Orthorhombic Ba2CaNi3O6 from first principles

The starting structure is that of Ba2CaPd3O6 (Fmmm), with Pd replaced by Ni.

VASP relaxed the atoms and the lattice in PBE+U, with PBE PAW potentials (O, Ca_pv, Ni_pv, Ba_sv_GW), a 520 eV cutoff, Gaussian smearing of 0.05 eV, U = 6.2 eV on Ni d and 4×4×4 k-points along the computed cell's own vectors. r2SCAN was run once at that geometry, with no U, from the same starting spins. The spins are collinear and spin–orbit coupling is left out, so no moment has an orbital part. An atom's moment is the part within a sphere round it, so the atoms' moments needn't add up to the cell's. In a test, such moments on V to Ni lay typically 0.2 to 0.4 μB from measured ordered moments. In a test, a search of spin orders like the one below ended with antiparallel spins for three in four known antiferromagnets, and with parallel ones for seven in eight ferromagnets.

Computing times, on virtual CPUs of a shared server
Method | k-points | Work | Runs | Total CPU time
PBE+U (VASP) | 4×4×4 | 1 cell of 24 atoms, relaxed | 6 | 38 h
r2SCAN (VASP) | 4×4×4 | 1 cell of 24 atoms, fixed geometry | 1 | 5 h
A total includes any relaxation, mostly from another method's geometry, and further runs for band edges, spin states, other properties or references, whose cells and meshes can differ.

The PBE+U formation energy is against the pure elements, each relaxed by the same method but with no U on Ni. It includes the fitted corrections of Wang et al. (2021) that the Materials Project uses: −0.687 eV for each O and −2.541 eV for each Ni. In a test on known compounds, such values lay typically 0.05 eV per atom from measured enthalpies, and over 0.18 in one case of ten. It doesn't show whether the crystal is stable against other compounds.

The crystal is orthorhombic (Fmmm). Its 24-atom cell in POSCAR format:
Ba2CaNi3O6
1.0
0 5.8171 7.2214
4.3131 0 7.2214
4.3131 5.8171 0
O Ca Ni Ba
12 2 6 4
Direct
0.3218 0.4863 0.9005
0.2914 0.9005 0.4863
0.9005 0.2914 0.3218
0.4863 0.3218 0.2914
0.6782 0.5137 0.0995
0.7086 0.0995 0.5137
0.6932 0.921 0.079
0.5137 0.6782 0.7086
0.921 0.6932 0.3068
0.079 0.3068 0.6932
0.3068 0.079 0.921
0.0995 0.7086 0.6782
0.6666 0.6666 0.3334
0.3334 0.3334 0.6666
0.7054 0.007 0.2946
0.993 0.2946 0.007
0.007 0.7054 0.993
0.2946 0.993 0.7054
0.3104 0.6896 0.6896
0.6896 0.3104 0.3104
0.75 0.75 0.75
0.25 0.25 0.25
0.2418 0.7582 0.2418
0.7582 0.2418 0.7582

Spin moments in μB, in the same order of atoms:
PBE+U: 0.07 0.07 0.07 0.07 0.07 0.07 0.12 0.07 0.12 0.12 0.12 0.07 −0.01 −0.01 1.69 1.69 1.69 1.69 0.02 0.02 0.01 0.01 0.01 0.01
r2SCAN: 0.08 0.08 0.08 0.08 0.08 0.08 0.16 0.08 0.16 0.16 0.16 0.08 −0.03 −0.03 1.32 1.32 1.32 1.32 0.15 0.15 0.00 0.00 0.00 0.00

Net spin moment of the 24-atom cell: PBE+U gives 8.00 μB, r2SCAN gives 6.78 μB
Formation energy: PBE+U gives −2.013 eV/atom
Volume: PBE+U gives 15.10 Å³ per atom

In PBE+U the state given has parallel spins, and a gap at the computed k-points. Its spins started with sizes of 3 μB on Ni. The crystal was first relaxed from a start with parallel spins, and two other patterns of signs were then tried at that geometry. The first state is the one given. The nearest other had antiparallel spins that cancel, and lay within 1 meV per atom of Ni of it, above or below. So small a difference leaves the true order open. The relaxation kept the symmetry of the atoms and their starting spins. Any distortions of under 0.02 Å were then averaged out. r2SCAN reached another spin state than PBE+U did.